Relaxed structures: Ga2SeS

In a sheet of Ga2SeS, a fraction x of the Se atoms was replaced by Te. Every composition used one cell of 16 atoms with 4 of these sites, and the atoms and the in-plane lattice relaxed.

A sheet of Ga8TeSe3S4, relaxed in r2SCAN (VASP):
16
Lattice="7.438 0 0 -3.719 6.4415 0 0 0 17.7624" pbc="T T F"
S 1.86 1.074 6.545
S 5.579 1.076 6.551
S -0.002 4.293 6.551
S 3.721 4.293 6.551
Ga 0.003 2.145 7.563
Ga 3.716 2.145 7.563
Ga -1.86 5.372 7.563
Ga 1.86 5.368 7.555
Ga -0.014 2.155 10.003
Ga 3.733 2.155 10.003
Ga -1.86 5.352 10.003
Ga 1.86 5.368 9.993
Se 5.579 1.076 11.166
Se -0.002 4.293 11.166
Se 3.721 4.293 11.166
Te 1.86 1.074 11.461

A sheet of Ga8TeSe3S4, relaxed in PBE (GPAW):
16
Lattice="7.5409 0 0 -3.7705 6.5306 0 0 0 17.7624" pbc="T T F"
S 1.885 1.088 6.504
S 5.656 1.09 6.51
S -0.001 4.353 6.51
S 3.772 4.353 6.51
Ga 0.003 2.175 7.543
Ga 3.768 2.175 7.543
Ga -1.885 5.446 7.543
Ga 1.885 5.442 7.538
Ga -0.013 2.184 10.021
Ga 3.783 2.184 10.021
Ga -1.885 5.428 10.021
Ga 1.885 5.442 10.013
Se 5.656 1.091 11.21
Se -0.002 4.353 11.21
Se 3.772 4.353 11.21
Te 1.885 1.088 11.491

A sheet of Ga4TeSeS2, relaxed in PBE (GPAW):
16
Lattice="7.6364 0 0 -3.8182 6.5912 0 0 0 17.7982" pbc="T T F"
S 1.909 1.098 6.532
S 5.727 1.098 6.532
S 0 4.394 6.532
S 3.818 4.394 6.532
Ga 0 2.195 7.544
Ga 3.818 2.195 7.544
Ga -1.909 5.491 7.545
Ga 1.909 5.491 7.545
Ga 0 2.22 10.02
Ga 3.818 2.22 10.02
Ga -1.909 5.469 10.022
Ga 1.909 5.469 10.022
Se 0 4.392 11.192
Se 3.818 4.392 11.192
Te 1.909 1.105 11.453
Te 5.727 1.105 11.453

A sheet of Ga8Te3SeS4, relaxed in r2SCAN (VASP):
16
Lattice="7.613 0 0 -3.8065 6.593 0 0 0 17.834" pbc="T T F"
S 1.905 1.098 6.596
S 5.708 1.098 6.596
S 0 4.397 6.596
S 3.806 4.395 6.593
Ga 0 2.198 7.56
Ga 3.806 2.199 7.568
Ga -1.905 5.493 7.568
Ga 1.905 5.493 7.568
Ga 0 2.198 9.994
Ga 3.806 2.23 10.008
Ga -1.931 5.478 10.008
Ga 1.931 5.478 10.008
Se 3.806 4.395 11.135
Te 1.897 1.102 11.389
Te 5.716 1.102 11.389
Te 0 4.388 11.389

A sheet of Ga8Te3SeS4, relaxed in PBE (GPAW):
16
Lattice="7.7099 0 0 -3.8549 6.6769 0 0 0 17.834" pbc="T T F"
S 1.929 1.112 6.558
S 5.781 1.112 6.558
S 0 4.453 6.558
S 3.855 4.451 6.553
Ga 0 2.226 7.542
Ga 3.855 2.228 7.55
Ga -1.93 5.563 7.55
Ga 1.93 5.563 7.55
Ga 0 2.226 10.014
Ga 3.855 2.257 10.027
Ga -1.955 5.548 10.027
Ga 1.955 5.548 10.027
Se 3.855 4.451 11.182
Te 1.922 1.116 11.424
Te 5.788 1.116 11.424
Te 0 4.445 11.424
